Computed properties of SrSiS2F2 (Pmn21)

This crystal was modelled from PbSiS2F2 (Pmn21; itself made from SbOF by substitution) by replacing Pb by Sr.

We optimised the atoms and lattice with plane-wave rev-vdW-DF2 in VASP, keeping the symmetry. We then ran the hybrid HSE06@PBE (GPAW) and LDA (GPAW) on the result.

Computing times, on virtual CPUs of a shared server
Method | k-points | One run
rev-vdW-DF2 (VASP) | 5×3×4 | not given
LDA (GPAW) | 5×3×4 | 2.5 min on 2 CPUs
HSE06@PBE (GPAW) | 3×2×2 | 2.1 min on 2 CPUs
One run is the wall time to compute the 12-atom cell from scratch, at fixed geometry with those k-points, plus any analysis of its bands, orbitals and charges, which differs between methods.

A machine-learned potential finds that this structure, once disturbed, distorts and gains at least 257 meV per atom. The formation energy's elemental references include the S8 molecule.

Band gap (eV): rev-vdW-DF2 gives 2.32, HSE06@PBE gives 3.52, LDA gives 2.22
Formation energy (eV/atom): rev-vdW-DF2 gives −2.074
Volume per atom (Å³): rev-vdW-DF2 gives 20.25
Harmonic-mean electron mass (m_e): LDA gives 0.510

In rev-vdW-DF2 the gap is indirect; the valence edge is mainly S p. TASK in the program GPAW has no result, as it didn't converge within the allowed steps.

The crystal is orthorhombic (Pmn21). Its primitive cell in fractional coordinates:
a, b, c = 4.733, 8.529, 6.018 Å; α, β, γ = 90°, 90°, 90°
F 0.5 0.1035 0.8293
F 0.5 0.4069 0.8394
F 0 0.8965 0.3293
F 0 0.5931 0.3394
Si 0.5 0.2667 0.6585
Si 0 0.7333 0.1585
S 0 0.1957 0.6777
S 0 0.6724 0.8251
S 0.5 0.8043 0.1777
S 0.5 0.3276 0.3251
Sr 0 0.1708 0.17
Sr 0.5 0.8292 0.67

Sr has 3 F at 2.53 to 3.18 and 4 S at 2.87 to 3.06 Å; Si has 2 F at 1.62 to 1.73 and 3 S at 2.07 to 2.45 Å.